Crystal record: Cd3SnSe4 (P4/mmm)

Cd3SnSe4 was modelled from Cd3SnTe4 (P4/mmm; itself made from Pb3SnTe4 by substitution) by replacing Te by Se.

VASP relaxed the cell in PBEsol, with PBE PAW potentials (Se, Cd, Sn_d), a 450 eV cutoff, Gaussian smearing of 0.1 eV. A copy was also relaxed with the machine-learned potential PET-OMAD-S and PBE (ABINIT).

Computing times, on virtual CPUs of a shared server
Method | k-points | One run
PBEsol (VASP) | 10×10×4 | not given
PBE (ABINIT) | 10×10×4 | 2.8 min on 12 CPUs
LAK (VASP) | 10×10×4 | not given
PET-OMAD-S | n/a | under 1 s on 1 CPU
One run is the wall time to compute the 8-atom cell from scratch, at fixed geometry with those k-points, plus any analysis of its bands, orbitals and charges, which differs between methods.

The thermal expansion is from quasi-harmonic theory to first order, for the perfect crystal. Against 85 measured crystals, PBEsol's mean coefficient was typically 8% off in insulators and 12% in metals, mostly too low, and one time in ten a quarter off or more. The phonons were computed in supercells, with k-meshes of their own and a smearing of 0.3 eV. The learned potential's expansion is only a rough guide: typically 10% off PBEsol's, and at times a third or more. A metal's electrons add a small part, which the learned potential leaves out. Against 17 measured crystals, PBEsol was typically 15% off along one axis, and one time in ten a third off or more. The c axis is each cell's own axis of highest symmetry.

The crystal is tetragonal (P4/mmm). Its primitive cell in POSCAR format:
Cd3SnSe4
1.0
4.0471 0 0
0 4.0471 0
0 0 11.3685
Cd Sn Se
3 1 4
Direct
0.5 0.5 0.7451
0 0 0.5
0.5 0.5 0.2549
0 0 0
0 0 0.2548
0.5 0.5 0
0 0 0.7452
0.5 0.5 0.5

Method | Formation energy (eV/atom) | Volume per atom (Å³) | Mean linear thermal expansion coefficient at 300 K (10⁻⁶/K) | Thermal expansion coefficient across the c axis at 300 K (10⁻⁶/K)
PBEsol | −0.464 | 23.28 | 19.8 | 21.7
PET-OMAD-S | n/a | 23.25 | 17.9 | 18.1
PBE | −0.471 | 24.59 | n/a | n/a

It has no band gap in PBEsol.

At 0 K, PBEsol finds no imaginary vibration at the zone centre.